Computed properties of PbMg4TeS2Se2 (Cm)

PbMg4TeS2Se2 was built from PbCd4S3Se2 (C2/m; itself made from CdS by substitution) by replacing Cd by Mg, then replacing 33.3% of the S by Te in an ordered pattern.

PBEsol: plane-wave DFT, gave the structure
HSE06: hybrid DFT, at the PBEsol geometry
PET-OMAD-S: machine-learned potential, relaxed for itself

Computing times, on virtual CPUs of a shared Intel Xeon server
Method | k-points | One run
PBEsol | 7×7×7 | 4.5 min on 1 CPU
r2SCAN | 7×7×7 | 3.6 min on 1 CPU
HSE06 | 4×4×4 | 1.9 min on 2 CPUs
PET-OMAD-S | n/a | under 1 s on 1 CPU
One run is the wall time to compute the 10-atom cell from scratch, at fixed geometry with those k-points, plus any analysis of its bands, orbitals and charges, which differs between methods.

Spin-orbit coupling is left out of the properties listed below, though the crystal holds Pb and Te. The formation energy's elemental references include the S8 molecule.

The crystal is monoclinic (Cm). Its primitive cell in fractional coordinates:
a, b, c = 3.913, 6.733, 9.154 Å; α, β, γ = 76.27°, 102.34°, 106.89°
Te 0.3829 0.1603 0.6055
S 0.0036 0.0044 0.0029
S 0.5948 0.8416 0.3479
Se 0.2069 0.5894 0.8245
Se 0.7944 0.4036 0.1852
Mg 0.1876 0.1001 0.2752
Mg 0.816 0.8751 0.7569
Mg 0.5946 0.2762 0.9131
Mg 0.407 0.7122 0.1017
Pb 0.0121 0.5371 0.4872

Band gap (eV): PBEsol gives 1.39, HSE06 gives 2.07
Formation energy (eV/atom): PBEsol gives −1.064, PET-OMAD-S gives −1.065
Volume per atom (Å³): PBEsol gives 22.15, PET-OMAD-S gives 22.08
Mean static permittivity: PBEsol gives 25.2

In PBEsol the gap is indirect; the valence edge is mainly Te p; the conduction edge is mainly Mg s and Pb p. The hybrid DD-r2SCANH in a DFT program has no result, as it needs a permittivity, and no sound one was reached.

At 0 K, PBEsol finds no imaginary vibration at the zone centre. Its PBEsol energy of mixing from PbMg4S3Se2 and PbMg4Te3Se2 in the C2/m structure is +8 meV/atom.